Relaxed structures: TeSe2

Biaxial strain was applied to TeSe2 in the (010) plane. Positive strain is tensile. Indices refer to the conventional cell of the ordered crystal (C2). On the hexagonal axes of the simpler crystal in which Se and Te aren't told apart, (010) is of the type {11-20}. The atoms and the rest of the lattice relaxed, so that the only stress is the imposed one.

TeSe2 (C2), relaxed in rev-vdW-DF2 (Quantum ESPRESSO) (doubtful: two programs disagree under rev-vdW-DF2):
{"group": "C2", "cell": {"a": 7.432, "b": 4.168, "c": 5.41, "beta": 91.31}, "sites": [["Se", "4c", 0.1204, 0.6188, 0.6614], ["Te", "2a", 0, 0.0238, 0]]}

TeSe2 (C2), -0.75% biaxial strain in the (010) plane, relaxed in r2SCAN+D3(BJ) (VASP) (doubtful: two programs disagree under rev-vdW-DF2):
{"group": "C2", "cell": {"a": 7.579, "b": 4.291, "c": 5.291, "beta": 91.18}, "sites": [["Se", "4c", 0.1165, 0.6265, 0.6604], ["Te", "2a", 0, 0.0083, 0]]}

TeSe2 (C2), -0.75% biaxial strain in the (010) plane, relaxed in rev-vdW-DF2 (Quantum ESPRESSO) (doubtful: two programs disagree under rev-vdW-DF2):
{"group": "C2", "cell": {"a": 7.376, "b": 4.198, "c": 5.369, "beta": 91.31}, "sites": [["Se", "4c", 0.1221, 0.6193, 0.662], ["Te", "2a", 0, 0.0229, 0]]}

TeSe2 (C2), -0.75% biaxial strain in the (010) plane, relaxed in LDA (VASP) (doubtful: it relaxed to a cell whose proportions differ from the given one's by over 8%):
{"group": "C2", "cell": {"a": 6.991, "b": 4.037, "c": 5.364, "beta": 91.04}, "sites": [["Se", "4c", 0.1311, 0.6109, 0.6633], ["Te", "2a", 0, 0.0395, 0]]}

TeSe2 (C2), -0.75% biaxial strain in the (010) plane, relaxed in r2SCAN+rVV10 (VASP):
{"group": "C2", "cell": {"a": 7.56, "b": 4.287, "c": 5.307, "beta": 91.14}, "sites": [["Se", "4c", 0.1171, 0.626, 0.6604], ["Te", "2a", 0, 0.0094, 0]]}

TeSe2 (C2), -1.5% biaxial strain in the (010) plane, relaxed in r2SCAN+D3(BJ) (VASP) (doubtful: two programs disagree under rev-vdW-DF2):
{"group": "C2", "cell": {"a": 7.522, "b": 4.331, "c": 5.251, "beta": 91.18}, "sites": [["Se", "4c", 0.118, 0.6271, 0.6611], ["Te", "2a", 0, 0.0071, 0]]}

TeSe2 (C2), -1.5% biaxial strain in the (010) plane, relaxed in rev-vdW-DF2 (Quantum ESPRESSO) (doubtful: two programs disagree under rev-vdW-DF2):
{"group": "C2", "cell": {"a": 7.321, "b": 4.23, "c": 5.329, "beta": 91.31}, "sites": [["Se", "4c", 0.1238, 0.6198, 0.6626], ["Te", "2a", 0, 0.0218, 0]]}

TeSe2 (C2), -1.5% biaxial strain in the (010) plane, relaxed in LDA (VASP) (doubtful: it relaxed to a cell whose proportions differ from the given one's by over 8%):
{"group": "C2", "cell": {"a": 6.938, "b": 4.067, "c": 5.324, "beta": 91.04}, "sites": [["Se", "4c", 0.1329, 0.6112, 0.6642], ["Te", "2a", 0, 0.0389, 0]]}

TeSe2 (C2), -2.25% biaxial strain in the (010) plane, relaxed in r2SCAN+D3(BJ) (VASP) (doubtful: two programs disagree under rev-vdW-DF2):
{"group": "C2", "cell": {"a": 7.465, "b": 4.374, "c": 5.211, "beta": 91.18}, "sites": [["Se", "4c", 0.1195, 0.6278, 0.6617], ["Te", "2a", 0, 0.0058, 0]]}

TeSe2 (C2), -2.25% biaxial strain in the (010) plane, relaxed in rev-vdW-DF2 (Quantum ESPRESSO) (doubtful: two programs disagree under rev-vdW-DF2):
{"group": "C2", "cell": {"a": 7.265, "b": 4.264, "c": 5.288, "beta": 91.31}, "sites": [["Se", "4c", 0.1255, 0.6203, 0.6632], ["Te", "2a", 0, 0.0208, 0]]}

TeSe2 (C2), -2.25% biaxial strain in the (010) plane, relaxed in LDA (VASP) (doubtful: it relaxed to a cell whose proportions differ from the given one's by over 8%):
{"group": "C2", "cell": {"a": 6.886, "b": 4.096, "c": 5.283, "beta": 91.04}, "sites": [["Se", "4c", 0.1347, 0.6115, 0.6652], ["Te", "2a", 0, 0.0383, 0]]}

TeSe2 (C2), -2.25% biaxial strain in the (010) plane, other dimensions held, relaxed in r2SCAN+D3(BJ) (VASP) (doubtful: two programs disagree under rev-vdW-DF2):
{"group": "C2", "cell": {"a": 7.465, "b": 4.254, "c": 5.211, "beta": 91.18}, "sites": [["Se", "4c", 0.1201, 0.6234, 0.6609], ["Te", "2a", 0, 0.0147, 0]]}

TeSe2 (C2), -2.25% biaxial strain in the (010) plane, other dimensions held, relaxed in rev-vdW-DF2 (Quantum ESPRESSO) (doubtful: two programs disagree under rev-vdW-DF2):
{"group": "C2", "cell": {"a": 7.265, "b": 4.169, "c": 5.288, "beta": 91.31}, "sites": [["Se", "4c", 0.1262, 0.6162, 0.6624], ["Te", "2a", 0, 0.0291, 0]]}

TeSe2 (C2), -2.25% biaxial strain in the (010) plane, other dimensions held, relaxed in LDA (VASP) (doubtful: it relaxed to a cell whose proportions differ from the given one's by over 8%):
{"group": "C2", "cell": {"a": 6.886, "b": 4.009, "c": 5.283, "beta": 91.04}, "sites": [["Se", "4c", 0.1354, 0.6077, 0.6639], ["Te", "2a", 0, 0.0461, 0]]}
